Relaxed structures: FeF2

The outermost plane of F on both faces of a (001) film of FeF2 was replaced by H, Cl or Br. The film has 24 atoms in its cell. They relaxed, at the in-plane lattice that an earlier step gave it.

A (001) film of FeF2, about 10 Å thick, spin-polarized, not the ground state, relaxed in PBEsol:
24
Lattice="4.9382 0 0 0 5.7349 0 0 0 21.8188" pbc="T T F"
F 3.723 1.186 6.596
F 3.684 4.053 6.596
Fe 2.647 2.643 7.415
Fe 4.76 5.511 7.415
F 1.252 1.187 7.842
F 1.217 4.055 7.842
F 3.876 2.404 9.021
F 3.531 5.271 9.021
Fe 0.09 0.853 9.555
Fe 2.379 3.721 9.555
F 1.498 2.101 10.402
F 0.972 4.969 10.402
F 3.967 0.766 11.416
F 3.441 3.634 11.416
Fe 2.559 2.014 12.264
Fe 4.848 4.881 12.264
F 1.407 0.464 12.798
F 1.062 3.331 12.798
F 3.721 1.68 13.977
F 3.686 4.548 13.977
Fe 0.178 0.224 14.403
Fe 2.291 3.092 14.403
F 1.254 1.681 15.223
F 1.215 4.549 15.223

A (001) film of FeF2, about 10 Å thick, with H for the outermost F, spin-polarized, relaxed in PBEsol:
24
Lattice="4.9382 0 0 0 5.7349 0 0 0 21.6237" pbc="T T F"
H 3.718 1.059 6.785
H 3.689 3.927 6.785
Fe 2.77 2.539 7.389
Fe 4.638 5.407 7.389
F 1.239 1.1 7.708
F 1.23 3.967 7.708
F 3.945 2.455 9.041
F 3.463 5.323 9.041
Fe 0.11 0.839 9.432
Fe 2.359 3.707 9.432
F 1.561 2.053 10.267
F 0.908 4.92 10.267
F 4.03 0.815 11.357
F 3.377 3.682 11.357
Fe 2.579 2.028 12.192
Fe 4.828 4.895 12.192
F 1.476 0.412 12.583
F 0.994 3.28 12.583
F 3.708 1.768 13.916
F 3.699 4.635 13.916
Fe 0.3 0.328 14.235
Fe 2.169 3.196 14.235
H 1.249 1.808 14.838
H 1.22 4.676 14.838

A (001) film of FeF2, about 10 Å thick, with Cl for the outermost F, spin-polarized, relaxed in PBEsol:
24
Lattice="4.9382 0 0 0 5.7349 0 0 0 21.6237" pbc="T T F"
Cl 4.317 1.475 6.014
Cl 3.09 4.342 6.014
Fe 2.57 2.539 7.294
Fe 4.837 5.406 7.294
F 1.478 0.972 7.936
F 0.991 3.84 7.936
F 3.809 2.326 8.898
F 3.598 5.194 8.898
Fe 0.091 0.83 9.45
Fe 2.378 3.697 9.45
F 1.442 2.137 10.35
F 1.027 5.004 10.35
F 3.911 0.731 11.274
F 3.496 3.598 11.274
Fe 2.56 2.038 12.173
Fe 4.847 4.905 12.173
F 1.34 0.541 12.726
F 1.129 3.409 12.726
F 3.947 1.895 13.688
F 3.46 4.763 13.688
Fe 0.101 0.329 14.329
Fe 2.368 3.196 14.329
Cl 1.848 1.393 15.61
Cl 0.621 4.26 15.61

A (001) film of FeF2, about 10 Å thick, with Br for the outermost F, spin-polarized, relaxed in PBEsol:
24
Lattice="4.9382 0 0 0 5.7349 0 0 0 21.6237" pbc="T T F"
Br 4.543 1.602 5.867
Br 2.864 4.469 5.867
Fe 2.507 2.531 7.278
Fe 4.9 5.399 7.278
F 1.522 0.938 8.013
F 0.947 3.805 8.013
F 3.776 2.301 8.863
F 3.631 5.168 8.863
Fe 0.08 0.83 9.454
Fe 2.389 3.698 9.454
F 1.415 2.159 10.375
F 1.054 5.027 10.375
F 3.884 0.708 11.249
F 3.523 3.576 11.249
Fe 2.549 2.037 12.169
Fe 4.858 4.905 12.169
F 1.307 0.567 12.761
F 1.162 3.434 12.761
F 3.991 1.93 13.611
F 3.417 4.797 13.611
Fe 0.038 0.336 14.345
Fe 2.431 3.204 14.345
Br 2.074 1.265 15.757
Br 0.395 4.133 15.757

A (001) film of FeF2, about 10 Å thick, with Br for the outermost F, spin-polarized, relaxed in r2SCAN:
24
Lattice="4.9382 0 0 0 5.7349 0 0 0 21.6237" pbc="T T F"
Br 4.686 1.175 5.615
Br 2.721 4.042 5.615
Fe 2.343 1.977 6.931
Fe 0.126 4.845 6.931
F 1.442 0.578 7.975
F 1.028 3.445 7.975
F 3.506 2.296 8.665
F 3.901 5.164 8.665
Fe 0.017 0.942 9.516
Fe 2.452 3.81 9.516
F 1.286 2.175 10.406
F 1.184 5.042 10.406
F 3.755 0.693 11.218
F 3.653 3.56 11.218
Fe 2.486 1.925 12.108
Fe 4.921 4.793 12.108
F 1.037 0.571 12.959
F 1.432 3.439 12.959
F 3.911 2.29 13.649
F 3.497 5.157 13.649
Fe 4.813 0.89 14.692
Fe 2.595 3.757 14.692
Br 2.217 1.693 16.009
Br 0.252 4.56 16.009
